Relaxed structures: Ba2CdGeO5

Hydrostatic pressure was applied to Ba2CdGeO5. The atoms and the lattice relaxed at each pressure.

Ba2CdGeO5 (Pmm2), unstable to distortion according to a learned potential, relaxed in PBE (VASP):
{"group": "Pmm2", "cell": {"a": 4.101, "b": 8.525, "c": 4.488}, "sites": [["Ba", "2g", 0, 0.2822, 0.9822], ["Cd", "1d", 0.5, 0.5, 0.4928], ["Ge", "1c", 0.5, 0, 0.4353], ["O", "1a", 0, 0, 0.2732], ["O", "1b", 0, 0.5, 0.4734], ["O", "1d", 0.5, 0.5, 0.9926], ["O", "2h", 0.5, 0.1825, 0.6121]]}

Ba2CdGeO5 (Pmm2), unstable to distortion according to a learned potential, relaxed in revPBE (SIESTA):
{"group": "Pmm2", "cell": {"a": 4.155, "b": 8.59, "c": 4.507}, "sites": [["Ba", "2g", 0, 0.2828, 0.9845], ["Cd", "1d", 0.5, 0.5, 0.4936], ["Ge", "1c", 0.5, 0, 0.4358], ["O", "1a", 0, 0, 0.2695], ["O", "1b", 0, 0.5, 0.4727], ["O", "1d", 0.5, 0.5, 0.9931], ["O", "2h", 0.5, 0.1857, 0.6111]]}

Ba2CdGeO5 (Pmm2), at 3 GPa, relaxed in r2SCAN (VASP):
{"group": "Pmm2", "cell": {"a": 4.05, "b": 8.342, "c": 4.341}, "sites": [["Ba", "2g", 0, 0.2814, 0.9891], ["Cd", "1d", 0.5, 0.5, 0.498], ["Ge", "1c", 0.5, 0, 0.4236], ["O", "1a", 0, 0, 0.2803], ["O", "1b", 0, 0.5, 0.4808], ["O", "1d", 0.5, 0.5, 0.998], ["O", "2h", 0.5, 0.1863, 0.5985]]}

Ba2CdGeO5 (Pmm2), at 3 GPa, relaxed in PBE (VASP):
{"group": "Pmm2", "cell": {"a": 4.081, "b": 8.394, "c": 4.398}, "sites": [["Ba", "2g", 0, 0.2811, 0.9846], ["Cd", "1d", 0.5, 0.5, 0.4948], ["Ge", "1c", 0.5, 0, 0.4292], ["O", "1a", 0, 0, 0.2748], ["O", "1b", 0, 0.5, 0.4741], ["O", "1d", 0.5, 0.5, 0.9947], ["O", "2h", 0.5, 0.1851, 0.6095]]}

Ba2CdGeO5 (Pmm2), at 3 GPa, relaxed in revPBE (SIESTA):
{"group": "Pmm2", "cell": {"a": 4.132, "b": 8.463, "c": 4.419}, "sites": [["Ba", "2g", 0, 0.2818, 0.9864], ["Cd", "1d", 0.5, 0.5, 0.4951], ["Ge", "1c", 0.5, 0, 0.4301], ["O", "1a", 0, 0, 0.2721], ["O", "1b", 0, 0.5, 0.474], ["O", "1d", 0.5, 0.5, 0.9948], ["O", "2h", 0.5, 0.1882, 0.6084]]}

Ba2CdGeO5 (Pmm2), at 6 GPa, relaxed in r2SCAN (VASP):
{"group": "Pmm2", "cell": {"a": 4.034, "b": 8.238, "c": 4.283}, "sites": [["Ba", "2g", 0, 0.2803, 0.9891], ["Cd", "1d", 0.5, 0.5, 0.4979], ["Ge", "1c", 0.5, 0, 0.4206], ["O", "1a", 0, 0, 0.2846], ["O", "1b", 0, 0.5, 0.4798], ["O", "1d", 0.5, 0.5, 0.998], ["O", "2h", 0.5, 0.1883, 0.5984]]}

Ba2CdGeO5 (Pmm2), at 6 GPa, relaxed in PBE (VASP):
{"group": "Pmm2", "cell": {"a": 4.063, "b": 8.283, "c": 4.329}, "sites": [["Ba", "2g", 0, 0.2802, 0.9856], ["Cd", "1d", 0.5, 0.5, 0.4955], ["Ge", "1c", 0.5, 0, 0.4247], ["O", "1a", 0, 0, 0.2778], ["O", "1b", 0, 0.5, 0.474], ["O", "1d", 0.5, 0.5, 0.9957], ["O", "2h", 0.5, 0.1872, 0.6084]]}

Ba2CdGeO5 (Pmm2), at 6 GPa, relaxed in revPBE (SIESTA):
{"group": "Pmm2", "cell": {"a": 4.111, "b": 8.353, "c": 4.348}, "sites": [["Ba", "2g", 0, 0.2807, 0.9869], ["Cd", "1d", 0.5, 0.5, 0.4956], ["Ge", "1c", 0.5, 0, 0.4258], ["O", "1a", 0, 0, 0.2759], ["O", "1b", 0, 0.5, 0.4743], ["O", "1d", 0.5, 0.5, 0.9957], ["O", "2h", 0.5, 0.1902, 0.6074]]}

Ba2CdGeO5 (Pmm2), at 12 GPa, relaxed in r2SCAN (VASP):
{"group": "Pmm2", "cell": {"a": 4.008, "b": 8.058, "c": 4.188}, "sites": [["Ba", "2g", 0, 0.2779, 0.9879], ["Cd", "1d", 0.5, 0.5, 0.4969], ["Ge", "1c", 0.5, 0, 0.4154], ["O", "1a", 0, 0, 0.2946], ["O", "1b", 0, 0.5, 0.4776], ["O", "1d", 0.5, 0.5, 0.9975], ["O", "2h", 0.5, 0.1915, 0.599]]}

Ba2CdGeO5 (Pmm2), at 12 GPa, relaxed in PBE (VASP):
{"group": "Pmm2", "cell": {"a": 4.034, "b": 8.093, "c": 4.221}, "sites": [["Ba", "2g", 0, 0.2781, 0.9855], ["Cd", "1d", 0.5, 0.5, 0.4955], ["Ge", "1c", 0.5, 0, 0.4175], ["O", "1a", 0, 0, 0.2862], ["O", "1b", 0, 0.5, 0.4733], ["O", "1d", 0.5, 0.5, 0.9962], ["O", "2h", 0.5, 0.1904, 0.608]]}

Ba2CdGeO5 (Pmm2), at 12 GPa, relaxed in revPBE (SIESTA):
{"group": "Pmm2", "cell": {"a": 4.079, "b": 8.157, "c": 4.24}, "sites": [["Ba", "2g", 0, 0.2786, 0.9863], ["Cd", "1d", 0.5, 0.5, 0.4949], ["Ge", "1c", 0.5, 0, 0.4192], ["O", "1a", 0, 0, 0.2861], ["O", "1b", 0, 0.5, 0.4733], ["O", "1d", 0.5, 0.5, 0.9955], ["O", "2h", 0.5, 0.1935, 0.6072]]}
